Relaxed structures: Mg3MoO6

In Mg3MoO6, one Mg atom in 21 (site 1 of 3) was replaced by Li or Sb. All runs used one cell of 70 atoms, in which the atoms and the lattice relaxed.

Mg3MoO6 (R3), relaxed in r2SCAN+D3(BJ)-ATM:
{"group": "R3", "cell": {"a": 5.113, "c": 13.761}, "sites": [["Mg", "3a", 0, 0, 0.0006], ["Mg", "3a", 0, 0, 0.496], ["Mg", "3a", 0, 0, 0.7848], ["Mo", "3a", 0, 0, 0.2923], ["O", "9b", 0.001, 0.3675, 0.5602], ["O", "9b", 0.007, 0.7116, 0.3876]]}

Li substituting for Mg (site 1 of 3) in Mg3MoO6 (R3), 1 in 21, spin-polarized, relaxed in r2SCAN:
{"group": "R3", "cell": {"a": 13.547, "c": 13.823}, "sites": [["Li", "3a", 0, 0, 0.9863], ["Mg", "3a", 0, 0, 0.2141], ["Mg", "3a", 0, 0, 0.5048], ["Mg", "9b", 0.0479, 0.2386, 0.8803], ["Mg", "9b", 0.0496, 0.2409, 0.1723], ["Mg", "9b", 0.0502, 0.2396, 0.6666], ["Mg", "9b", 0.1402, 0.7142, 0.5027], ["Mg", "9b", 0.1412, 0.7137, 0.0002], ["Mg", "9b", 0.1439, 0.7151, 0.2152], ["Mo", "3a", 0, 0, 0.7086], ["Mo", "9b", 0.0467, 0.2372, 0.3746], ["Mo", "9b", 0.1512, 0.7136, 0.7086], ["O", "9b", 0.0148, 0.3386, 0.4403], ["O", "9b", 0.0165, 0.6749, 0.6107], ["O", "9b", 0.037, 0.5586, 0.4364], ["O", "9b", 0.0379, 0.8829, 0.9456], ["O", "9b", 0.039, 0.9148, 0.6126], ["O", "9b", 0.0439, 0.5814, 0.7723], ["O", "9b", 0.0629, 0.5764, 0.1062], ["O", "9b", 0.0663, 0.9135, 0.2803], ["O", "9b", 0.1324, 0.3633, 0.2796], ["O", "9b", 0.1332, 0.0329, 0.7736], ["O", "9b", 0.1341, 0.3901, 0.9466], ["O", "9b", 0.1391, 0.0552, 0.1114], ["O", "9b", 0.1579, 0.0534, 0.4404], ["O", "9b", 0.1621, 0.3914, 0.6126]]}

Li substituting for Mg (site 1 of 3) in Mg3MoO6 (R3), 1 in 21, spin-polarized, relaxed in PBEsol:
{"group": "R3", "cell": {"a": 13.562, "c": 13.808}, "sites": [["Li", "3a", 0, 0, 0.0122], ["Mg", "3a", 0, 0, 0.496], ["Mg", "3a", 0, 0, 0.7864], ["Mg", "9b", 0.047, 0.8076, 0.667], ["Mg", "9b", 0.0473, 0.8067, 0.1645], ["Mg", "9b", 0.0482, 0.8101, 0.4516], ["Mg", "9b", 0.1422, 0.426, 0.4953], ["Mg", "9b", 0.1427, 0.4281, 0.7867], ["Mg", "9b", 0.1437, 0.4269, 0.0006], ["Mo", "3a", 0, 0, 0.2915], ["Mo", "9b", 0.0468, 0.8172, 0.9586], ["Mo", "9b", 0.1429, 0.4296, 0.2923], ["O", "9b", 0.0052, 0.3485, 0.8928], ["O", "9b", 0.0084, 0.6577, 0.7222], ["O", "9b", 0.0296, 0.4658, 0.0536], ["O", "9b", 0.0328, 0.1329, 0.2262], ["O", "9b", 0.0535, 0.1583, 0.5594], ["O", "9b", 0.056, 0.1392, 0.8884], ["O", "9b", 0.0567, 0.4671, 0.3867], ["O", "9b", 0.0585, 0.4956, 0.7207], ["O", "9b", 0.1238, 0.0853, 0.3872], ["O", "9b", 0.1282, 0.7514, 0.5604], ["O", "9b", 0.1457, 0.7755, 0.8966], ["O", "9b", 0.1527, 0.0862, 0.7197], ["O", "9b", 0.1538, 0.757, 0.2268], ["O", "9b", 0.1552, 0.1169, 0.0538]]}

Li substituting for Mg (site 1 of 3) in Mg3MoO6 (R3), 1 in 21, spin-polarized, relaxed in r2SCAN+D3(BJ)-ATM:
{"group": "R3", "cell": {"a": 13.514, "c": 13.784}, "sites": [["Li", "3a", 0, 0, 0.0129], ["Mg", "3a", 0, 0, 0.4954], ["Mg", "3a", 0, 0, 0.786], ["Mg", "9b", 0.0471, 0.8078, 0.6663], ["Mg", "9b", 0.0476, 0.807, 0.1641], ["Mg", "9b", 0.0484, 0.8104, 0.4518], ["Mg", "9b", 0.1421, 0.4258, 0.4945], ["Mg", "9b", 0.1426, 0.428, 0.7867], ["Mg", "9b", 0.1439, 0.427, 0], ["Mo", "3a", 0, 0, 0.2915], ["Mo", "9b", 0.0468, 0.818, 0.9582], ["Mo", "9b", 0.1428, 0.4294, 0.2921], ["O", "9b", 0.0054, 0.348, 0.8929], ["O", "9b", 0.0082, 0.6832, 0.056], ["O", "9b", 0.0301, 0.4658, 0.0538], ["O", "9b", 0.033, 0.1335, 0.2263], ["O", "9b", 0.0536, 0.1578, 0.5595], ["O", "9b", 0.0549, 0.1387, 0.8885], ["O", "9b", 0.0568, 0.4676, 0.3869], ["O", "9b", 0.0581, 0.4954, 0.7208], ["O", "9b", 0.1243, 0.0854, 0.3874], ["O", "9b", 0.1291, 0.7521, 0.5609], ["O", "9b", 0.1452, 0.7747, 0.8968], ["O", "9b", 0.1528, 0.0867, 0.7198], ["O", "9b", 0.153, 0.7568, 0.2269], ["O", "9b", 0.1548, 0.1167, 0.0542]]}

Sb substituting for Mg (site 1 of 3) in Mg3MoO6 (R3), 1 in 21, spin-polarized, relaxed in r2SCAN:
{"group": "R3", "cell": {"a": 13.604, "c": 13.855}, "sites": [["Mg", "3a", 0, 0, 0.2231], ["Mg", "3a", 0, 0, 0.5034], ["Mg", "9b", 0.0474, 0.2366, 0.1712], ["Mg", "9b", 0.0476, 0.2403, 0.8794], ["Mg", "9b", 0.0479, 0.2374, 0.6669], ["Mg", "9b", 0.1425, 0.7139, 0.5027], ["Mg", "9b", 0.1432, 0.7144, 0.999], ["Mg", "9b", 0.1459, 0.7158, 0.2157], ["Mo", "3a", 0, 0, 0.7063], ["Mo", "9b", 0.0477, 0.2385, 0.3746], ["Mo", "9b", 0.1357, 0.7166, 0.707], ["O", "9b", 0.0143, 0.3378, 0.4402], ["O", "9b", 0.0146, 0.675, 0.6101], ["O", "9b", 0.0394, 0.8964, 0.9451], ["O", "9b", 0.0404, 0.9162, 0.6106], ["O", "9b", 0.0464, 0.5814, 0.7707], ["O", "9b", 0.0476, 0.5589, 0.4419], ["O", "9b", 0.0619, 0.5758, 0.1066], ["O", "9b", 0.0661, 0.9127, 0.2814], ["O", "9b", 0.1306, 0.0489, 0.107], ["O", "9b", 0.1313, 0.3621, 0.2792], ["O", "9b", 0.1338, 0.0357, 0.771], ["O", "9b", 0.1347, 0.3912, 0.9457], ["O", "9b", 0.1587, 0.0536, 0.4393], ["O", "9b", 0.1644, 0.3925, 0.6137], ["Sb", "3a", 0, 0, 0.0113]]}

Sb substituting for Mg (site 1 of 3) in Mg3MoO6 (R3), 1 in 21, spin-polarized, relaxed in r2SCAN+D3(BJ)-ATM:
{"group": "R3", "cell": {"a": 13.573, "c": 13.813}, "sites": [["Mg", "3a", 0, 0, 0.2229], ["Mg", "3a", 0, 0, 0.5031], ["Mg", "9b", 0.0473, 0.2367, 0.171], ["Mg", "9b", 0.0475, 0.2402, 0.8792], ["Mg", "9b", 0.0478, 0.2374, 0.6669], ["Mg", "9b", 0.1426, 0.7141, 0.5027], ["Mg", "9b", 0.1432, 0.7145, 0.9992], ["Mg", "9b", 0.1458, 0.7158, 0.2153], ["Mo", "3a", 0, 0, 0.7062], ["Mo", "9b", 0.0477, 0.2386, 0.3746], ["Mo", "9b", 0.1356, 0.7166, 0.7072], ["O", "9b", 0.0143, 0.338, 0.4403], ["O", "9b", 0.0145, 0.6749, 0.6101], ["O", "9b", 0.0395, 0.8963, 0.945], ["O", "9b", 0.0405, 0.9161, 0.6105], ["O", "9b", 0.046, 0.5809, 0.7708], ["O", "9b", 0.0478, 0.559, 0.442], ["O", "9b", 0.0619, 0.576, 0.1068], ["O", "9b", 0.066, 0.9126, 0.2813], ["O", "9b", 0.1307, 0.0489, 0.1072], ["O", "9b", 0.1314, 0.3623, 0.2791], ["O", "9b", 0.134, 0.0357, 0.7712], ["O", "9b", 0.1347, 0.3911, 0.9457], ["O", "9b", 0.1586, 0.0537, 0.4394], ["O", "9b", 0.1643, 0.3925, 0.6138], ["Sb", "3a", 0, 0, 0.0112]]}
